Relaxed structures: Mg2SSe

Films of Mg2SSe with (11-20) faces were cut to different thicknesses. Each has the bulk's composition, and bare surfaces. Indices refer to the conventional cell of the ordered crystal (P3m1). The in-plane lattice was held at the bulk's, and all atoms relaxed.

The (11-20) surface of Mg2SSe (P3m1), 4.1 Å film, relaxed in PBE (VASP):
16
Lattice="13.4443 0 0 0 7.1668 0 0 0 15.069" pbc="T T F"
Se 2.407 1.635 6.239
S 9.121 0.644 6.424
Se 12.18 4.165 6.494
S 5.511 5.469 6.821
Mg 6.913 0.265 7.098
Mg 0.193 2.188 7.204
Mg 3.736 3.523 7.398
Mg 10.354 6 7.488
Mg 10.354 2.416 7.581
Mg 3.736 7.106 7.671
Mg 0.193 5.771 7.865
Mg 6.913 3.849 7.971
S 5.511 1.886 8.248
Se 12.18 0.582 8.574
S 9.121 4.228 8.645
Se 2.407 5.218 8.83

The (11-20) surface of Mg2SSe (P3m1), 6.2 Å film, relaxed in PBE (VASP):
24
Lattice="13.4443 0 0 0 7.1668 0 0 0 17.1379" pbc="T T F"
Se 2.618 1.32 6.285
Se 12.497 3.762 6.301
S 9.165 1.102 6.493
S 5.886 5.871 6.505
Mg 0.159 1.554 6.753
Mg 3.561 6.23 6.82
Mg 6.829 0.866 6.855
Mg 10.103 3.254 6.879
Se 12.52 0.107 8.569
Mg 3.384 2.307 8.569
S 5.867 2.334 8.569
Se 2.429 4.742 8.569
Mg 6.602 4.737 8.569
S 9.132 4.749 8.569
Mg 13.226 4.779 8.569
Mg 9.899 7.163 8.569
Mg 6.829 0.866 10.282
Mg 10.103 3.254 10.259
Mg 3.561 6.23 10.318
Mg 0.159 1.554 10.385
S 9.165 1.102 10.645
S 5.886 5.871 10.633
Se 12.497 3.762 10.837
Se 2.618 1.32 10.853

The (11-20) surface of Mg2SSe (P3m1), 8.3 Å film, relaxed in PBE (VASP):
32
Lattice="13.4443 0 0 0 7.1668 0 0 0 19.2069" pbc="T T F"
Se 2.609 1.308 6.207
Se 12.5 3.715 6.256
S 9.171 1.123 6.485
S 5.905 5.919 6.52
Mg 0.182 1.546 6.828
Mg 3.601 6.296 6.937
Mg 6.863 0.887 6.964
Mg 10.165 3.209 7.048
Mg 3.408 2.365 8.401
Mg 13.323 4.796 8.412
Mg 6.637 4.737 8.504
Mg 9.908 7.109 8.465
Se 12.509 0.069 8.586
S 5.872 2.364 8.624
Se 2.486 4.773 8.636
S 9.139 4.731 8.659
S 9.139 1.148 10.548
Se 2.486 1.189 10.571
Se 12.509 3.652 10.621
S 5.872 5.948 10.583
Mg 6.637 1.154 10.703
Mg 9.908 3.525 10.742
Mg 13.323 1.212 10.795
Mg 3.408 5.948 10.806
Mg 6.863 4.47 12.243
Mg 10.165 6.793 12.159
Mg 3.601 2.712 12.27
Mg 0.182 5.13 12.379
S 5.905 2.335 12.687
S 9.171 4.706 12.722
Se 12.5 0.131 12.951
Se 2.609 4.891 13

The (11-20) surface of Mg2SSe (P3m1), 10.3 Å film, relaxed in PBE (VASP):
40
Lattice="13.4443 0 0 0 7.1668 0 0 0 21.2758" pbc="T T F"
Se 2.642 1.327 6.213
Se 12.514 3.732 6.245
S 9.196 1.121 6.542
S 5.929 5.916 6.544
Mg 0.198 1.555 6.764
Mg 3.612 6.286 6.863
Mg 6.881 0.888 6.963
Mg 10.176 3.23 7.015
Mg 3.426 2.347 8.443
Mg 13.31 4.781 8.439
Se 12.528 0.064 8.508
Se 2.478 4.751 8.53
S 5.889 2.376 8.612
Mg 6.645 4.753 8.556
S 9.144 4.759 8.618
Mg 9.923 7.14 8.559
S 9.134 1.148 10.638
Se 2.568 1.2 10.638
Mg 6.638 1.154 10.638
Mg 13.411 1.208 10.638
Mg 9.881 3.54 10.638
Se 12.492 3.624 10.638
Mg 3.414 5.92 10.638
S 5.892 5.935 10.638
S 5.889 2.376 12.664
Se 2.478 4.751 12.746
Mg 6.645 4.753 12.72
S 9.144 4.759 12.658
Mg 9.923 7.14 12.717
Se 12.528 0.064 12.768
Mg 3.426 2.347 12.833
Mg 13.31 4.781 12.837
Mg 6.881 0.888 14.313
Mg 10.176 3.23 14.261
Mg 3.612 6.286 14.413
Mg 0.198 1.555 14.512
S 9.196 1.121 14.734
S 5.929 5.916 14.732
Se 12.514 3.732 15.031
Se 2.642 1.327 15.063
